Relaxed structures: CuFeO2

The amount of Zn in CuFeO2 was varied, by putting it in place of one Cu atom in cells of 28 and 16 atoms. In each cell the atoms and the lattice relaxed.

CuFeO2 (R-3m), spin-polarized, relaxed in PBEsol (Quantum ESPRESSO) (doubtful):
{"group": "R-3m", "cell": {"a": 2.769, "c": 17.319}, "sites": [["Cu", "3a", 0, 0, 0], ["Fe", "3b", 0, 0, 0.5], ["O", "6c", 0, 0, 0.1069]]}

CuFeO2 (R-3m), spin-polarized, relaxed in AM05 (SIESTA) (doubtful):
{"group": "R-3m", "cell": {"a": 2.747, "c": 17.503}, "sites": [["Cu", "3a", 0, 0, 0], ["Fe", "3b", 0, 0, 0.5], ["O", "6c", 0, 0, 0.1066]]}

Zn substituting for Cu in CuFeO2 (R-3m), 25% Zn, spin-polarized, relaxed in r2SCAN (VASP) (doubtful: two programs disagree under PBEsol):
{"group": "R-3m", "cell": {"a": 6.045, "c": 17.317}, "sites": [["Cu", "9e", 0, 0.5, 0], ["Fe", "3b", 0, 0, 0.5], ["Fe", "9d", 0, 0.5, 0.5], ["O", "6c", 0, 0, 0.1043], ["O", "18h", 0.0007, 0.5003, 0.1052], ["Zn", "3a", 0, 0, 0]]}

Zn substituting for Cu in CuFeO2 (R-3m), 25% Zn, spin-polarized, relaxed in PBEsol (Quantum ESPRESSO) (doubtful: two programs disagree under PBEsol):
{"group": "R-3m", "cell": {"a": 5.861, "c": 17.327}, "sites": [["Cu", "9e", 0, 0.5, 0], ["Fe", "3b", 0, 0, 0.5], ["Fe", "9d", 0, 0.5, 0.5], ["O", "6c", 0, 0, 0.1048], ["O", "18h", 0.0182, 0.5091, 0.1049], ["Zn", "3a", 0, 0, 0]]}

Zn substituting for Cu in CuFeO2 (R-3m), 25% Zn, spin-polarized, relaxed in AM05 (SIESTA) (doubtful: the cells may be in different spin or electronic states, so their differences needn't come from the stated change):
{"group": "R-3m", "cell": {"a": 5.951, "c": 17.407}, "sites": [["Cu", "9e", 0, 0.5, 0], ["Fe", "3b", 0, 0, 0.5], ["Fe", "9d", 0, 0.5, 0.5], ["O", "6c", 0, 0, 0.104], ["O", "18h", 0.0011, 0.5005, 0.1044], ["Zn", "3a", 0, 0, 0]]}
